Relaxed structures: NbSe2F

Hydrostatic pressure was applied to NbSe2F. The atoms and the lattice relaxed at each pressure.

NbSe2F (Amm2), unstable to distortion according to a learned potential, relaxed in PBEsol (VASP):
{"group": "Amm2", "cell": {"a": 4.114, "b": 9.912, "c": 10.45}, "sites": [["F", "2a", 0, 0, 0.2998], ["F", "2b", 0.5, 0, 0.4794], ["Nb", "2a", 0, 0, 0.4796], ["Nb", "2a", 0, 0, 0.9544], ["Se", "2a", 0, 0, 0.7291], ["Se", "2b", 0.5, 0, 0.0811], ["Se", "4d", 0, 0.2458, 0.4883]]}

NbSe2F (Amm2), at 2 GPa, relaxed in PBEsol (VASP):
{"group": "Amm2", "cell": {"a": 4.065, "b": 9.863, "c": 10.122}, "sites": [["F", "2a", 0, 0, 0.2928], ["F", "2b", 0.5, 0, 0.4769], ["Nb", "2a", 0, 0, 0.4794], ["Nb", "2a", 0, 0, 0.9628], ["Se", "2a", 0, 0, 0.7287], ["Se", "2b", 0.5, 0, 0.0948], ["Se", "4d", 0, 0.2469, 0.4822]]}

NbSe2F (Amm2), at 4 GPa, relaxed in PBEsol (VASP):
{"group": "Amm2", "cell": {"a": 4.032, "b": 9.804, "c": 9.909}, "sites": [["F", "2a", 0, 0, 0.2882], ["F", "2b", 0.5, 0, 0.4748], ["Nb", "2a", 0, 0, 0.4795], ["Nb", "2a", 0, 0, 0.9684], ["Se", "2a", 0, 0, 0.7287], ["Se", "2b", 0.5, 0, 0.103], ["Se", "4d", 0, 0.2478, 0.4787]]}

NbSe2F (Amm2), at 6 GPa, relaxed in PBEsol (VASP):
{"group": "Amm2", "cell": {"a": 4.01, "b": 9.748, "c": 9.737}, "sites": [["F", "2a", 0, 0, 0.2843], ["F", "2b", 0.5, 0, 0.4724], ["Nb", "2a", 0, 0, 0.4793], ["Nb", "2a", 0, 0, 0.9729], ["Se", "2a", 0, 0, 0.7289], ["Se", "2b", 0.5, 0, 0.1089], ["Se", "4d", 0, 0.2484, 0.4767]]}

NbSe2F (Amm2), at 8 GPa, relaxed in PBEsol (VASP):
{"group": "Amm2", "cell": {"a": 3.996, "b": 9.694, "c": 9.578}, "sites": [["F", "2a", 0, 0, 0.2803], ["F", "2b", 0.5, 0, 0.4699], ["Nb", "2a", 0, 0, 0.4788], ["Nb", "2a", 0, 0, 0.9771], ["Se", "2a", 0, 0, 0.7295], ["Se", "2b", 0.5, 0, 0.1138], ["Se", "4d", 0, 0.2488, 0.4753]]}
